Relaxed structures: Ti3S4Se2

In Ti3S4Se2, one Se atom in 8 (site 2 of 2) was replaced by P, As or Te. All runs used one cell of 36 atoms, in which the atoms and the lattice relaxed.

Ti3S4Se2 (P3m1), relaxed in r2SCAN+D3(BJ):
{"group": "P3m1", "cell": {"a": 3.441, "c": 17.52}, "sites": [["S", "1a", 0, 0, 0.0774], ["S", "1a", 0, 0, 0.4157], ["S", "1a", 0, 0, 0.7539], ["S", "1c", "2/3", "1/3", 0.9186], ["Se", "1c", "2/3", "1/3", 0.2475], ["Se", "1c", "2/3", "1/3", 0.5858], ["Ti", "1b", "1/3", "2/3", 0.3388], ["Ti", "1b", "1/3", "2/3", 0.6773], ["Ti", "1b", "1/3", "2/3", 0.9981]]}

Ti3S4Se2 (P3m1), relaxed in rVV10:
{"group": "P3m1", "cell": {"a": 3.483, "c": 17.619}, "sites": [["S", "1a", 0, 0, 0.2454], ["S", "1a", 0, 0, 0.584], ["S", "1a", 0, 0, 0.9221], ["S", "1c", "2/3", "1/3", 0.0819], ["Se", "1c", "2/3", "1/3", 0.4151], ["Se", "1c", "2/3", "1/3", 0.7539], ["Ti", "1b", "1/3", "2/3", 0.0019], ["Ti", "1b", "1/3", "2/3", 0.3219], ["Ti", "1b", "1/3", "2/3", 0.6608]]}

Ti3S4Se2 (P3m1), relaxed in HSE06+D3(BJ):
{"group": "P3m1", "cell": {"a": 3.389, "c": 16.866}, "sites": [["S", "1b", "1/3", "2/3", 0.9162], ["S", "1c", "2/3", "1/3", 0.0812], ["S", "1c", "2/3", "1/3", 0.419], ["S", "1c", "2/3", "1/3", 0.7564], ["Se", "1b", "1/3", "2/3", 0.2445], ["Se", "1b", "1/3", "2/3", 0.582], ["Ti", "1a", 0, 0, 0.3386], ["Ti", "1a", 0, 0, 0.6763], ["Ti", "1a", 0, 0, 0.9987]]}

P substituting for Se (site 2 of 2) in Ti3S4Se2 (P3m1), 1 in 8, relaxed in r2SCAN+D3(BJ):
{"group": "P3m1", "cell": {"a": 6.869, "c": 17.359}, "sites": [["P", "1a", 0, 0, 0.7494], ["S", "1a", 0, 0, 0.0807], ["S", "1c", "2/3", "1/3", 0.2458], ["S", "1c", "2/3", "1/3", 0.5857], ["S", "1c", "2/3", "1/3", 0.9205], ["S", "3d", 0.001, 0.5005, 0.0802], ["S", "3d", 0.1658, 0.3316, 0.9197], ["S", "3d", 0.1667, 0.3333, 0.2458], ["S", "3d", 0.1679, 0.3357, 0.5845], ["Se", "1a", 0, 0, 0.4156], ["Se", "3d", 0.001, 0.5005, 0.7555], ["Se", "3d", 0.5, 0.0001, 0.4156], ["Ti", "1b", "1/3", "2/3", 0.3235], ["Ti", "1b", "1/3", "2/3", 0.6631], ["Ti", "1b", "1/3", "2/3", 0.9987], ["Ti", "3d", 0.3269, 0.1635, 0.6634], ["Ti", "3d", 0.3333, 0.1667, 0.3233], ["Ti", "3d", 0.3336, 0.1668, 0.0004]]}

P substituting for Se (site 2 of 2) in Ti3S4Se2 (P3m1), 1 in 8, relaxed in rVV10:
{"group": "P3m1", "cell": {"a": 6.953, "c": 17.461}, "sites": [["P", "1a", 0, 0, 0.7497], ["S", "1a", 0, 0, 0.0814], ["S", "1c", "2/3", "1/3", 0.245], ["S", "1c", "2/3", "1/3", 0.5855], ["S", "1c", "2/3", "1/3", 0.9202], ["S", "3d", 0.0011, 0.5005, 0.0809], ["S", "3d", 0.1657, 0.3315, 0.9193], ["S", "3d", 0.1667, 0.3334, 0.245], ["S", "3d", 0.1679, 0.3358, 0.5839], ["Se", "1a", 0, 0, 0.4165], ["Se", "3d", 0.0008, 0.5004, 0.7566], ["Se", "3d", 0.5001, 0.0001, 0.4165], ["Ti", "1b", "1/3", "2/3", 0.3227], ["Ti", "1b", "1/3", "2/3", 0.6626], ["Ti", "1b", "1/3", "2/3", 0.9989], ["Ti", "3d", 0.3263, 0.1632, 0.663], ["Ti", "3d", 0.3333, 0.1667, 0.3225], ["Ti", "3d", 0.3336, 0.1668, 0.0007]]}

P substituting for Se (site 2 of 2) in Ti3S4Se2 (P3m1), 1 in 8, relaxed in HSE06+D3(BJ):
{"group": "P3m1", "cell": {"a": 6.755, "c": 16.747}, "sites": [["P", "1a", 0, 0, 0.7533], ["S", "1a", 0, 0, 0.0834], ["S", "1c", "2/3", "1/3", 0.2428], ["S", "1c", "2/3", "1/3", 0.5826], ["S", "1c", "2/3", "1/3", 0.9171], ["S", "3d", 0.0013, 0.5006, 0.0828], ["S", "3d", 0.1655, 0.3309, 0.916], ["S", "3d", 0.1667, 0.3334, 0.2429], ["S", "3d", 0.1678, 0.3356, 0.5811], ["Se", "1a", 0, 0, 0.4192], ["Se", "3d", 0.001, 0.5005, 0.7585], ["Se", "3d", 0.5001, 0.0002, 0.4192], ["Ti", "1b", "1/3", "2/3", 0.3241], ["Ti", "1b", "1/3", "2/3", 0.6631], ["Ti", "1b", "1/3", "2/3", 0.9983], ["Ti", "3d", 0.3267, 0.1633, 0.6636], ["Ti", "3d", 0.3333, 0.1666, 0.9999], ["Ti", "3d", 0.3334, 0.1667, 0.3239]]}

As substituting for Se (site 2 of 2) in Ti3S4Se2 (P3m1), 1 in 8, relaxed in r2SCAN+D3(BJ):
{"group": "P3m1", "cell": {"a": 6.873, "c": 17.419}, "sites": [["As", "1a", 0, 0, 0.7571], ["S", "1a", 0, 0, 0.081], ["S", "1c", "2/3", "1/3", 0.2457], ["S", "1c", "2/3", "1/3", 0.5842], ["S", "1c", "2/3", "1/3", 0.9213], ["S", "3d", 0.0012, 0.5006, 0.0806], ["S", "3d", 0.1656, 0.3313, 0.9207], ["S", "3d", 0.1666, 0.3333, 0.2457], ["S", "3d", 0.1672, 0.3343, 0.5845], ["Se", "1a", 0, 0, 0.415], ["Se", "3d", 0.0001, 0.5, 0.4149], ["Se", "3d", 0.0013, 0.5006, 0.7544], ["Ti", "1b", "1/3", "2/3", 0.323], ["Ti", "1b", "1/3", "2/3", 0.6624], ["Ti", "1b", "1/3", "2/3", 0.9985], ["Ti", "3d", 0.3319, 0.1659, 0.6615], ["Ti", "3d", 0.3333, 0.1667, 0.3229], ["Ti", "3d", 0.3342, 0.1671, 0.0014]]}

As substituting for Se (site 2 of 2) in Ti3S4Se2 (P3m1), 1 in 8, relaxed in rVV10:
{"group": "P3m1", "cell": {"a": 6.956, "c": 17.524}, "sites": [["As", "1a", 0, 0, 0.759], ["S", "1a", 0, 0, 0.0817], ["S", "1c", "2/3", "1/3", 0.2449], ["S", "1c", "2/3", "1/3", 0.5835], ["S", "1c", "2/3", "1/3", 0.9211], ["S", "3d", 0.0014, 0.5007, 0.0813], ["S", "3d", 0.1655, 0.331, 0.9203], ["S", "3d", 0.1667, 0.3333, 0.2449], ["S", "3d", 0.167, 0.3341, 0.584], ["Se", "1a", 0, 0, 0.4158], ["Se", "3d", 0.0001, 0.5, 0.4157], ["Se", "3d", 0.0011, 0.5005, 0.7554], ["Ti", "1b", "1/3", "2/3", 0.3222], ["Ti", "1b", "1/3", "2/3", 0.6618], ["Ti", "1b", "1/3", "2/3", 0.9984], ["Ti", "3d", 0.3325, 0.1662, 0.6609], ["Ti", "3d", 0.3333, 0.1667, 0.3221], ["Ti", "3d", 0.3345, 0.1672, 0.0019]]}

As substituting for Se (site 2 of 2) in Ti3S4Se2 (P3m1), 1 in 8, relaxed in HSE06+D3(BJ):
{"group": "P3m1", "cell": {"a": 6.759, "c": 16.798}, "sites": [["As", "1a", 0, 0, 0.7606], ["S", "1a", 0, 0, 0.0837], ["S", "1c", "2/3", "1/3", 0.2429], ["S", "1c", "2/3", "1/3", 0.581], ["S", "1c", "2/3", "1/3", 0.9178], ["S", "3d", 0.0013, 0.5007, 0.0832], ["S", "3d", 0.1654, 0.3309, 0.917], ["S", "3d", "1/6", 0.3333, 0.2429], ["S", "3d", 0.1672, 0.3345, 0.581], ["Se", "1a", 0, 0, 0.4186], ["Se", "3d", 0, 0.5, 0.4186], ["Se", "3d", 0.0013, 0.5006, 0.7574], ["Ti", "1b", "1/3", "2/3", 0.3237], ["Ti", "1b", "1/3", "2/3", 0.6625], ["Ti", "1b", "1/3", "2/3", 0.9986], ["Ti", "3d", 0.3315, 0.1658, 0.6617], ["Ti", "3d", 0.3334, 0.1667, 0.3236], ["Ti", "3d", 0.3337, 0.1668, 0.0007]]}

Te substituting for Se (site 2 of 2) in Ti3S4Se2 (P3m1), 1 in 8, relaxed in r2SCAN+D3(BJ):
{"group": "P3m1", "cell": {"a": 6.9, "c": 17.656}, "sites": [["S", "1a", 0, 0, 0.0829], ["S", "1c", "2/3", "1/3", 0.2468], ["S", "1c", "2/3", "1/3", 0.5802], ["S", "1c", "2/3", "1/3", 0.9254], ["S", "3d", 0.166, 0.332, 0.5824], ["S", "3d", 0.1667, 0.3333, 0.2468], ["S", "3d", 0.1671, 0.3342, 0.9261], ["S", "3d", 0.5002, 0.0005, 0.0833], ["Se", "1a", 0, 0, 0.4132], ["Se", "3d", 0.0001, 0.5001, 0.4132], ["Se", "3d", 0.0009, 0.5005, 0.7483], ["Te", "1a", 0, 0, 0.763], ["Ti", "1b", "1/3", "2/3", 0.0049], ["Ti", "1b", "1/3", "2/3", 0.3225], ["Ti", "1b", "1/3", "2/3", 0.6579], ["Ti", "3d", 0.3333, 0.1666, 0.3226], ["Ti", "3d", 0.3338, 0.1669, 0.0046], ["Ti", "3d", 0.3388, 0.1694, 0.6564]]}

Te substituting for Se (site 2 of 2) in Ti3S4Se2 (P3m1), 1 in 8, relaxed in rVV10:
{"group": "P3m1", "cell": {"a": 6.978, "c": 17.772}, "sites": [["S", "1a", 0, 0, 0.0834], ["S", "1c", "2/3", "1/3", 0.246], ["S", "1c", "2/3", "1/3", 0.5795], ["S", "1c", "2/3", "1/3", 0.925], ["S", "3d", 0.166, 0.332, 0.5821], ["S", "3d", 0.1667, 0.3333, 0.2459], ["S", "3d", 0.1671, 0.3343, 0.9257], ["S", "3d", 0.5002, 0.0004, 0.0839], ["Se", "1a", 0, 0, 0.4139], ["Se", "3d", 0.0002, 0.5001, 0.4139], ["Se", "3d", 0.0008, 0.5004, 0.7498], ["Te", "1a", 0, 0, 0.7645], ["Ti", "1b", "1/3", "2/3", 0.0049], ["Ti", "1b", "1/3", "2/3", 0.3216], ["Ti", "1b", "1/3", "2/3", 0.6577], ["Ti", "3d", 0.3333, 0.1666, 0.3217], ["Ti", "3d", 0.3339, 0.167, 0.0048], ["Ti", "3d", 0.3391, 0.1695, 0.656]]}

Te substituting for Se (site 2 of 2) in Ti3S4Se2 (P3m1), 1 in 8, relaxed in HSE06+D3(BJ):
{"group": "P3m1", "cell": {"a": 6.792, "c": 16.994}, "sites": [["S", "1a", 0, 0, 0.0851], ["S", "1c", "2/3", "1/3", 0.2441], ["S", "1c", "2/3", "1/3", 0.5771], ["S", "1c", "2/3", "1/3", 0.9213], ["S", "3d", 0.1662, 0.3324, 0.5792], ["S", "3d", 0.1666, 0.3333, 0.244], ["S", "3d", 0.1673, 0.3346, 0.9222], ["S", "3d", 0.5003, 0.0007, 0.0857], ["Se", "1a", 0, 0, 0.4169], ["Se", "3d", 0.0002, 0.5001, 0.4169], ["Se", "3d", 0.0008, 0.5004, 0.7518], ["Te", "1a", 0, 0, 0.7657], ["Ti", "1b", "1/3", "2/3", 0.0044], ["Ti", "1b", "1/3", "2/3", 0.3233], ["Ti", "1b", "1/3", "2/3", 0.6583], ["Ti", "3d", 0.3333, 0.1666, 0.3234], ["Ti", "3d", 0.3339, 0.1669, 0.0038], ["Ti", "3d", 0.3386, 0.1693, 0.6569]]}
